Crystal record: WMoC (P21/c)

The starting structure is that of Mo2C (Pbcn), with half of the Mo replaced by W in one ordered arrangement.

The geometry is from PBEsol (GPAW, 500 eV cutoff) under symmetry constraints. Values from the machine-learned potential PET-MAD-S 1.6 follow a separate relaxation.

Computing times, on virtual CPUs of a shared server
Method | k-points | One run
PBEsol (GPAW) | 7×7×6 | 3.1 min on 8 CPUs
PET-MAD-S 1.6 | n/a | under 1 s on 1 CPU
One run is the wall time to compute the 12-atom cell from scratch, at fixed geometry with those k-points, plus any analysis of its bands, orbitals and charges, which differs between methods.

The density of states is a broadened average over interpolated bands, and can be 20% or more from the value at the Fermi level itself. The formation energy's elemental references include diamond-cubic C.

The crystal is monoclinic (P21/c). Its primitive cell in extended XYZ format, in Å:
12
Lattice="5.1769 0 0.0167 0 4.709 0 0.0194 0 6.027" pbc="T T T"
C 1.298 2.348 0.742
C 3.888 4.703 2.288
C 3.898 2.361 5.302
C 1.308 0.006 3.755
Mo 4.75 1.173 0.767
Mo 0.436 3.527 2.263
Mo 4.76 1.182 3.781
Mo 0.446 3.536 5.277
W 2.19 1.215 2.286
W 2.997 3.569 0.745
W 2.199 1.14 5.299
W 3.007 3.494 3.758

Formation energy (eV/atom): PBEsol gives −0.164, PET-MAD-S 1.6 gives −0.103
Volume per atom (Å³): PBEsol gives 12.24, PET-MAD-S 1.6 gives 12.44
Bulk modulus (GPa): PET-MAD-S 1.6 gives 296
Density of states within 0.4 eV of E_F (states/eV per atom): PBEsol gives 0.52

It has no band gap in PBEsol, and the states at the Fermi level are mainly Mo d and W d.

At 0 K, PET-MAD-S 1.6 finds no imaginary vibration in a supercell of 48 atoms.